Relaxed structures: In2O3

The amount of Au in In2O3 was varied, by putting it in place of one In atom in cells of 70, 40 and 10 atoms. In each cell the atoms and the lattice relaxed.

In2O3 (R-3c), relaxed in N12 (VASP):
{"group": "R-3c", "cell": {"a": 5.486, "c": 14.516}, "sites": [["In", "12c", 0, 0, 0.143], ["O", "18e", 0, 0.2966, 0.75]]}

In2O3 (R-3c), relaxed in r2SCAN+D4 (our DFT code):
{"group": "R-3c", "cell": {"a": 5.498, "c": 14.514}, "sites": [["In", "12c", 0, 0, 0.1428], ["O", "18e", 0, 0.2965, 0.75]]}

In2O3 (R-3c), relaxed in PBE0 (our DFT code):
{"group": "R-3c", "cell": {"a": 5.492, "c": 14.558}, "sites": [["In", "12c", 0, 0, 0.1431], ["O", "18e", 0, 0.2971, 0.75]]}

Au substituting for In in In2O3 (R-3c), 3.57% Au, spin-polarized, relaxed in HSE06 (our DFT code):
{"group": "R3", "cell": {"a": 14.537, "c": 14.569}, "sites": [["Au", "3a", 0, 0, 0.3515], ["In", "3a", 0, 0, 0.1423], ["In", "3a", 0, 0, 0.6425], ["In", "3a", 0, 0, 0.8565], ["In", "9b", 0.0475, 0.238, 0.0236], ["In", "9b", 0.0476, 0.2382, 0.5242], ["In", "9b", 0.0477, 0.2381, 0.8101], ["In", "9b", 0.0478, 0.2382, 0.3109], ["In", "9b", 0.1411, 0.7134, 0.8564], ["In", "9b", 0.1428, 0.7142, 0.357], ["In", "9b", 0.143, 0.7143, 0.6431], ["In", "9b", 0.1441, 0.7147, 0.1431], ["O", "9b", 0.0053, 0.3231, 0.9171], ["O", "9b", 0.015, 0.6711, 0.7499], ["O", "9b", 0.0318, 0.5658, 0.9167], ["O", "9b", 0.0373, 0.8892, 0.0833], ["O", "9b", 0.0426, 0.9152, 0.75], ["O", "9b", 0.0529, 0.5613, 0.5833], ["O", "9b", 0.058, 0.5871, 0.2503], ["O", "9b", 0.0642, 0.9092, 0.417], ["O", "9b", 0.1289, 0.0425, 0.2481], ["O", "9b", 0.1328, 0.3657, 0.4172], ["O", "9b", 0.1371, 0.3909, 0.0836], ["O", "9b", 0.1478, 0.0371, 0.9169], ["O", "9b", 0.1535, 0.0632, 0.5838], ["O", "9b", 0.1586, 0.3861, 0.7502]]}

Au substituting for In in In2O3 (R-3c), 3.57% Au, spin-polarized, relaxed in PBEsol (our DFT code) (doubtful: the k-mesh, or the interpolation on it, may be too coarse):
{"group": "R3", "cell": {"a": 14.598, "c": 14.539}, "sites": [["Au", "3a", 0, 0, 0.3507], ["In", "3a", 0, 0, 0.1405], ["In", "3a", 0, 0, 0.6418], ["In", "3a", 0, 0, 0.8571], ["In", "9b", 0.0473, 0.238, 0.525], ["In", "9b", 0.0475, 0.2382, 0.8095], ["In", "9b", 0.0476, 0.2381, 0.0243], ["In", "9b", 0.0479, 0.2386, 0.3102], ["In", "9b", 0.1407, 0.7133, 0.8571], ["In", "9b", 0.1428, 0.714, 0.3577], ["In", "9b", 0.143, 0.7144, 0.6423], ["In", "9b", 0.1442, 0.7147, 0.1423], ["O", "9b", 0.0054, 0.3227, 0.9171], ["O", "9b", 0.0154, 0.6711, 0.7497], ["O", "9b", 0.0312, 0.5654, 0.9167], ["O", "9b", 0.037, 0.8885, 0.0836], ["O", "9b", 0.0427, 0.9157, 0.7499], ["O", "9b", 0.053, 0.5609, 0.5834], ["O", "9b", 0.0585, 0.5876, 0.25], ["O", "9b", 0.0638, 0.9105, 0.4164], ["O", "9b", 0.1277, 0.0421, 0.2487], ["O", "9b", 0.1325, 0.3646, 0.4175], ["O", "9b", 0.1369, 0.3914, 0.0836], ["O", "9b", 0.148, 0.0367, 0.917], ["O", "9b", 0.1539, 0.0638, 0.5839], ["O", "9b", 0.1593, 0.3866, 0.7506]]}

Au substituting for In in In2O3 (R-3c), 3.57% Au, spin-polarized, relaxed in r2SCAN (our DFT code):
{"group": "R3", "cell": {"a": 14.58, "c": 14.566}, "sites": [["Au", "3a", 0, 0, 0.6475], ["In", "3a", 0, 0, 0.1433], ["In", "3a", 0, 0, 0.3578], ["In", "3a", 0, 0, 0.8576], ["In", "9b", 0.0468, 0.8077, 0.8101], ["In", "9b", 0.0475, 0.8094, 0.3094], ["In", "9b", 0.0477, 0.8097, 0.0238], ["In", "9b", 0.0482, 0.8107, 0.5237], ["In", "9b", 0.1427, 0.4283, 0.1422], ["In", "9b", 0.1428, 0.4284, 0.3561], ["In", "9b", 0.1429, 0.4287, 0.6428], ["In", "9b", 0.143, 0.4286, 0.8568], ["O", "9b", 0.0046, 0.6819, 0.9168], ["O", "9b", 0.0159, 0.3438, 0.7496], ["O", "9b", 0.0322, 0.466, 0.9161], ["O", "9b", 0.037, 0.1479, 0.0831], ["O", "9b", 0.0424, 0.1291, 0.7523], ["O", "9b", 0.0528, 0.4921, 0.5832], ["O", "9b", 0.0577, 0.4703, 0.2497], ["O", "9b", 0.0634, 0.1536, 0.4163], ["O", "9b", 0.1271, 0.0847, 0.2501], ["O", "9b", 0.1326, 0.7677, 0.4167], ["O", "9b", 0.1374, 0.746, 0.083], ["O", "9b", 0.1482, 0.1111, 0.9166], ["O", "9b", 0.156, 0.0912, 0.5829], ["O", "9b", 0.1586, 0.7722, 0.75]]}

Au substituting for In in In2O3 (R-3c), 3.57% Au, spin-polarized, relaxed in N12 (VASP):
{"group": "R3", "cell": {"a": 14.524, "c": 14.521}, "sites": [["Au", "3a", 0, 0, 0.3526], ["In", "3a", 0, 0, 0.1429], ["In", "3a", 0, 0, 0.6422], ["In", "3a", 0, 0, 0.8564], ["In", "9b", 0.0476, 0.2378, 0.0239], ["In", "9b", 0.0476, 0.2384, 0.5245], ["In", "9b", 0.0477, 0.2381, 0.8099], ["In", "9b", 0.0477, 0.2384, 0.3108], ["In", "9b", 0.1409, 0.7135, 0.8565], ["In", "9b", 0.1427, 0.7141, 0.3571], ["In", "9b", 0.1433, 0.7144, 0.643], ["In", "9b", 0.1439, 0.7149, 0.1431], ["O", "9b", 0.0054, 0.3227, 0.9171], ["O", "9b", 0.0154, 0.6714, 0.7499], ["O", "9b", 0.0316, 0.5657, 0.9167], ["O", "9b", 0.0369, 0.8889, 0.0834], ["O", "9b", 0.0425, 0.9154, 0.7498], ["O", "9b", 0.0532, 0.5612, 0.5833], ["O", "9b", 0.0579, 0.5872, 0.2504], ["O", "9b", 0.065, 0.9085, 0.4172], ["O", "9b", 0.1296, 0.0423, 0.2473], ["O", "9b", 0.1328, 0.3657, 0.4172], ["O", "9b", 0.1369, 0.3909, 0.0837], ["O", "9b", 0.1477, 0.0368, 0.9168], ["O", "9b", 0.1537, 0.0635, 0.5837], ["O", "9b", 0.1587, 0.3861, 0.7501]]}

Au substituting for In in In2O3 (R-3c), 3.57% Au, spin-polarized, relaxed in r2SCAN+D4 (our DFT code):
{"group": "R3", "cell": {"a": 14.555, "c": 14.517}, "sites": [["Au", "3a", 0, 0, 0.3527], ["In", "3a", 0, 0, 0.1423], ["In", "3a", 0, 0, 0.6421], ["In", "3a", 0, 0, 0.8568], ["In", "9b", 0.0475, 0.238, 0.024], ["In", "9b", 0.0477, 0.2383, 0.5246], ["In", "9b", 0.0477, 0.2381, 0.8097], ["In", "9b", 0.0478, 0.2383, 0.3104], ["In", "9b", 0.141, 0.7135, 0.8567], ["In", "9b", 0.1428, 0.7142, 0.3574], ["In", "9b", 0.143, 0.7143, 0.6428], ["In", "9b", 0.144, 0.7149, 0.1428], ["O", "9b", 0.0054, 0.3228, 0.9171], ["O", "9b", 0.0153, 0.6712, 0.7499], ["O", "9b", 0.0315, 0.5656, 0.9167], ["O", "9b", 0.0371, 0.8889, 0.0834], ["O", "9b", 0.0425, 0.9154, 0.7499], ["O", "9b", 0.0531, 0.5611, 0.5833], ["O", "9b", 0.0581, 0.5874, 0.2503], ["O", "9b", 0.0648, 0.9088, 0.4171], ["O", "9b", 0.1291, 0.0424, 0.2477], ["O", "9b", 0.1327, 0.3655, 0.4172], ["O", "9b", 0.137, 0.3911, 0.0836], ["O", "9b", 0.1479, 0.0369, 0.9169], ["O", "9b", 0.1537, 0.0634, 0.5837], ["O", "9b", 0.1588, 0.3862, 0.7501]]}

Au substituting for In in In2O3 (R-3c), 3.57% Au, spin-polarized, relaxed in PBE0 (our DFT code):
{"group": "R3", "cell": {"a": 14.535, "c": 14.559}, "sites": [["Au", "3a", 0, 0, 0.6484], ["In", "3a", 0, 0, 0.1434], ["In", "3a", 0, 0, 0.3576], ["In", "3a", 0, 0, 0.8579], ["In", "9b", 0.0468, 0.8077, 0.8102], ["In", "9b", 0.0476, 0.8095, 0.3096], ["In", "9b", 0.0477, 0.8096, 0.0237], ["In", "9b", 0.0481, 0.8107, 0.5237], ["In", "9b", 0.1427, 0.4284, 0.1423], ["In", "9b", 0.1428, 0.4286, 0.6429], ["In", "9b", 0.1429, 0.4284, 0.3559], ["In", "9b", 0.1429, 0.4285, 0.8567], ["O", "9b", 0.0045, 0.6817, 0.9168], ["O", "9b", 0.0156, 0.3436, 0.7496], ["O", "9b", 0.0323, 0.4661, 0.9161], ["O", "9b", 0.0371, 0.1478, 0.0831], ["O", "9b", 0.0425, 0.1289, 0.7519], ["O", "9b", 0.0528, 0.492, 0.5832], ["O", "9b", 0.0576, 0.4704, 0.2497], ["O", "9b", 0.0632, 0.1535, 0.4162], ["O", "9b", 0.1274, 0.0848, 0.25], ["O", "9b", 0.1327, 0.7676, 0.4166], ["O", "9b", 0.1376, 0.7462, 0.083], ["O", "9b", 0.1482, 0.1109, 0.9167], ["O", "9b", 0.155, 0.0908, 0.583], ["O", "9b", 0.1583, 0.7721, 0.75]]}

Au substituting for In in In2O3 (R-3c), 6.25% Au, spin-polarized, relaxed in HSE06 (our DFT code):
{"group": "R3", "cell": {"a": 10.993, "c": 14.57}, "sites": [["Au", "3a", 0, 0, 0.6482], ["In", "3a", 0, 0, 0.1432], ["In", "3a", 0, 0, 0.3572], ["In", "3a", 0, 0, 0.8574], ["In", "9b", 0.0001, 0.5011, 0.8568], ["In", "9b", 0.0018, 0.4998, 0.143], ["In", "9b", 0.1666, 0.3337, 0.6893], ["In", "9b", 0.1667, 0.3336, 0.9763], ["O", "9b", 0.0004, 0.1487, 0.25], ["O", "9b", 0.0005, 0.3521, 0.7497], ["O", "9b", 0.0008, 0.85, 0.7515], ["O", "9b", 0.0178, 0.8333, 0.083], ["O", "9b", 0.0179, 0.187, 0.5832], ["O", "9b", 0.0189, 0.6847, 0.5829], ["O", "9b", 0.1663, 0.4819, 0.5827], ["O", "9b", 0.1665, 0.6849, 0.0829]]}

Au substituting for In in In2O3 (R-3c), 6.25% Au, spin-polarized, relaxed in PBEsol (our DFT code) (doubtful: the k-mesh, or the interpolation on it, may be too coarse):
{"group": "R3", "cell": {"a": 11.038, "c": 14.539}, "sites": [["Au", "3a", 0, 0, 0.6478], ["In", "3a", 0, 0, 0.1427], ["In", "3a", 0, 0, 0.3579], ["In", "3a", 0, 0, 0.8581], ["In", "9b", 0, 0.5012, 0.8575], ["In", "9b", 0.002, 0.4999, 0.1422], ["In", "9b", 0.1667, 0.3338, 0.9756], ["In", "9b", 0.1668, 0.334, 0.69], ["O", "9b", 0.0006, 0.3529, 0.7498], ["O", "9b", 0.0006, 0.1481, 0.2501], ["O", "9b", 0.0009, 0.8506, 0.7514], ["O", "9b", 0.0184, 0.1869, 0.5835], ["O", "9b", 0.0186, 0.8334, 0.083], ["O", "9b", 0.0198, 0.6853, 0.5827], ["O", "9b", 0.166, 0.4811, 0.5825], ["O", "9b", 0.1666, 0.6856, 0.0829]]}

Au substituting for In in In2O3 (R-3c), 6.25% Au, spin-polarized, relaxed in r2SCAN (our DFT code):
{"group": "R3", "cell": {"a": 11.028, "c": 14.568}, "sites": [["Au", "3a", 0, 0, 0.6472], ["In", "3a", 0, 0, 0.1431], ["In", "3a", 0, 0, 0.3574], ["In", "3a", 0, 0, 0.8572], ["In", "9b", 0.0003, 0.5014, 0.8569], ["In", "9b", 0.0018, 0.4998, 0.1427], ["In", "9b", 0.1667, 0.3336, 0.976], ["In", "9b", 0.1667, 0.3339, 0.6896], ["O", "9b", 0.0004, 0.1483, 0.25], ["O", "9b", 0.0006, 0.3525, 0.7497], ["O", "9b", 0.0011, 0.8498, 0.7519], ["O", "9b", 0.0181, 0.1882, 0.5832], ["O", "9b", 0.0181, 0.8334, 0.083], ["O", "9b", 0.0191, 0.685, 0.583], ["O", "9b", 0.1663, 0.4818, 0.5827], ["O", "9b", 0.1666, 0.6852, 0.083]]}

Au substituting for In in In2O3 (R-3c), 6.25% Au, spin-polarized, relaxed in N12 (VASP):
{"group": "R3", "cell": {"a": 10.986, "c": 14.525}, "sites": [["Au", "3a", 0, 0, 0.6472], ["In", "3a", 0, 0, 0.1431], ["In", "3a", 0, 0, 0.3573], ["In", "3a", 0, 0, 0.857], ["In", "9b", 0.0005, 0.5015, 0.8567], ["In", "9b", 0.002, 0.4998, 0.1428], ["In", "9b", 0.1666, 0.3336, 0.976], ["In", "9b", 0.1668, 0.3339, 0.6895], ["O", "9b", 0.0003, 0.1482, 0.25], ["O", "9b", 0.0006, 0.3525, 0.7496], ["O", "9b", 0.0015, 0.8495, 0.7525], ["O", "9b", 0.0181, 0.1887, 0.5831], ["O", "9b", 0.0181, 0.8334, 0.083], ["O", "9b", 0.019, 0.685, 0.583], ["O", "9b", 0.1664, 0.4819, 0.5827], ["O", "9b", 0.1667, 0.6853, 0.0829]]}

Au substituting for In in In2O3 (R-3c), 6.25% Au, spin-polarized, relaxed in r2SCAN+D4 (our DFT code):
{"group": "R3", "cell": {"a": 11.008, "c": 14.518}, "sites": [["Au", "3a", 0, 0, 0.647], ["In", "3a", 0, 0, 0.1429], ["In", "3a", 0, 0, 0.3576], ["In", "3a", 0, 0, 0.8573], ["In", "9b", 0.0003, 0.5014, 0.8571], ["In", "9b", 0.0018, 0.4998, 0.1425], ["In", "9b", 0.1666, 0.3336, 0.9759], ["In", "9b", 0.1667, 0.3339, 0.6897], ["O", "9b", 0.0004, 0.1483, 0.2501], ["O", "9b", 0.0006, 0.3526, 0.7497], ["O", "9b", 0.0012, 0.8498, 0.7519], ["O", "9b", 0.0181, 0.1882, 0.5832], ["O", "9b", 0.0182, 0.8334, 0.083], ["O", "9b", 0.0192, 0.685, 0.5829], ["O", "9b", 0.1663, 0.4817, 0.5827], ["O", "9b", 0.1666, 0.6853, 0.083]]}

Au substituting for In in In2O3 (R-3c), 6.25% Au, spin-polarized, relaxed in PBE0 (our DFT code):
{"group": "R3", "cell": {"a": 10.992, "c": 14.561}, "sites": [["Au", "3a", 0, 0, 0.6481], ["In", "3a", 0, 0, 0.1432], ["In", "3a", 0, 0, 0.3573], ["In", "3a", 0, 0, 0.8575], ["In", "9b", 0, 0.5011, 0.8569], ["In", "9b", 0.0018, 0.4998, 0.1429], ["In", "9b", 0.1666, 0.3337, 0.6894], ["In", "9b", 0.1667, 0.3336, 0.9762], ["O", "9b", 0.0005, 0.1486, 0.25], ["O", "9b", 0.0005, 0.3521, 0.7497], ["O", "9b", 0.0009, 0.85, 0.7515], ["O", "9b", 0.0178, 0.8333, 0.083], ["O", "9b", 0.0179, 0.187, 0.5832], ["O", "9b", 0.0189, 0.6847, 0.5829], ["O", "9b", 0.1663, 0.4819, 0.5827], ["O", "9b", 0.1665, 0.6849, 0.0829]]}

Au substituting for In in In2O3 (R-3c), 25% Au, spin-polarized, relaxed in HSE06 (our DFT code):
10
Lattice="-5.5076 0.0002 -0.0002 2.754 -4.7696 0.0001 2.754 1.5898 4.8649" pbc="T T T"
In -2.754 -1.59 0.309
O 1.653 -3.167 1.224
O -0.837 -1.754 1.223
O -3.569 0.152 1.223
In 0 0 2.083
In 0 -3.18 2.781
O 3.579 -3.373 3.631
O 0.797 -1.413 3.631
O -1.622 0.016 3.631
Au 2.754 -1.59 4.586

Au substituting for In in In2O3 (R-3c), 25% Au, spin-polarized, relaxed in PBEsol (our DFT code):
10
Lattice="-5.5315 -0.0017 0.0018 2.7642 -4.7907 0.0002 2.7647 1.597 4.8527" pbc="T T T"
In -2.767 -1.598 0.32
O 1.652 -3.179 1.222
O -0.841 -1.77 1.224
O -3.581 0.154 1.227
In -0.001 0 2.066
In -0.002 -3.195 2.782
O 3.586 -3.391 3.623
O 0.801 -1.414 3.624
O -1.623 0.012 3.623
Au 2.764 -1.598 4.563

Au substituting for In in In2O3 (R-3c), 25% Au, spin-polarized, relaxed in r2SCAN (our DFT code):
10
Lattice="-5.5312 0.0002 0 2.7657 -4.7903 -0.0001 2.7656 1.5968 4.8646" pbc="T T T"
In -2.765 -1.597 0.315
O 1.663 -3.177 1.231
O -0.845 -1.762 1.231
O -3.583 0.149 1.231
In 0 0 2.077
In 0 -3.193 2.774
O 3.599 -3.399 3.632
O 0.788 -1.417 3.632
O -1.622 0.026 3.632
Au 2.766 -1.597 4.568

Au substituting for In in In2O3 (R-3c), 25% Au, spin-polarized, relaxed in N12 (VASP):
10
Lattice="-5.5131 -0.0002 -0.0007 2.7564 -4.7737 0.0006 2.7572 1.5911 4.8584" pbc="T T T"
In -2.757 -1.592 0.312
O 1.662 -3.164 1.235
O -0.847 -1.753 1.233
O -3.571 0.143 1.234
In 0 0 2.077
In 0 -3.183 2.76
O 3.591 -3.392 3.627
O 0.78 -1.413 3.627
O -1.613 0.031 3.626
Au 2.757 -1.591 4.561

Au substituting for In in In2O3 (R-3c), 25% Au, spin-polarized, relaxed in r2SCAN+D4 (our DFT code):
10
Lattice="-5.5223 -0.0002 -0.0003 2.761 -4.7817 0.0006 2.7615 1.5936 4.8466" pbc="T T T"
In -2.761 -1.594 0.317
O 1.66 -3.172 1.227
O -0.844 -1.759 1.225
O -3.577 0.149 1.226
In 0 0 2.067
In 0 -3.188 2.767
O 3.593 -3.392 3.619
O 0.787 -1.415 3.619
O -1.618 0.025 3.619
Au 2.761 -1.594 4.549

Au substituting for In in In2O3 (R-3c), 25% Au, spin-polarized, relaxed in PBE0 (our DFT code):
10
Lattice="-5.5079 0 -0.0001 2.7539 -4.7698 0.0001 2.754 1.5899 4.8612" pbc="T T T"
In -2.754 -1.59 0.311
O 1.653 -3.167 1.222
O -0.837 -1.755 1.222
O -3.569 0.152 1.222
In 0 0 2.08
In 0 -3.18 2.781
O 3.579 -3.372 3.629
O 0.798 -1.413 3.629
O -1.623 0.016 3.629
Au 2.754 -1.59 4.58
